Orthorhombic Ba2SbVO6 from first principles

This crystal was modelled from Pb2SbVO6 (Amm2; itself made from PbZrO3 by substitution) by replacing Pb by Ba.

The geometry is from PBE (420 eV cutoff) under symmetry constraints. Single-point runs followed with the hybrid HSE06. Values from the machine-learned potential PET-OMat-S follow a separate relaxation.

Computing times, on virtual CPUs of a shared Intel Xeon (Granite Rapids) server
Method | k-points | One run
PBE | 4×6×6 | 41 s on 1 CPU
r2SCAN | 4×6×6 | 78 s on 1 CPU
HSE06 | 2×3×3 | 2.9 min on 2 CPUs
PET-OMat-S | n/a | under 1 s on 1 CPU
One run is the wall time to compute the 10-atom cell from scratch, at fixed geometry with those k-points, plus any analysis of its bands, orbitals and charges, which differs between methods.

The cell's proportions changed by 26% as it relaxed. A machine-learned potential finds that this structure, once disturbed, distorts and gains at least 22 meV per atom. The HSE06 k-mesh misses a band edge, which was reached by a step of 0.15 eV along the PBE bands.

The crystal is orthorhombic (Amm2). Its primitive cell in extended XYZ format, in Å:
10
Lattice="0 0 7.8296 2.1466 -5.533 0 5.8995 -0.6466 0" pbc="T T T"
O 3.798 -1.146 0
O 2.087 -3.374 0
O 4.473 -3.435 6.361
O 3.996 -1.203 3.915
O 2.193 -3.55 3.915
O 4.473 -3.435 1.469
V 3.72 -2.857 0
Sb 4.061 -3.119 3.915
Ba 6.576 -5.051 5.865
Ba 6.576 -5.051 1.965

Ba has 5 O at 2.61 to 2.70 Å; V has 4 O at 1.71 to 1.75 Å; Sb has 4 O at 1.92 to 2.50 Å.

Property | Method and value
Band gap (eV) | PBE gives 2.84, HSE06 gives 4.01
Formation energy (eV/atom) | PBE gives −2.404
Volume per atom (Å³) | PBE gives 24.47, PET-OMat-S gives 24.96
Harmonic-mean hole mass (m_e) | PBE gives 1.83
Highest TO phonon at Γ (cm⁻¹) | PBE gives 823, PET-OMat-S gives 812

In PBE the gap is indirect; the valence edge is mainly O p; the conduction edge is mainly V d.

At 0 K, PBE finds it unstable, with imaginary vibration at the zone centre (down to 125i cm⁻¹).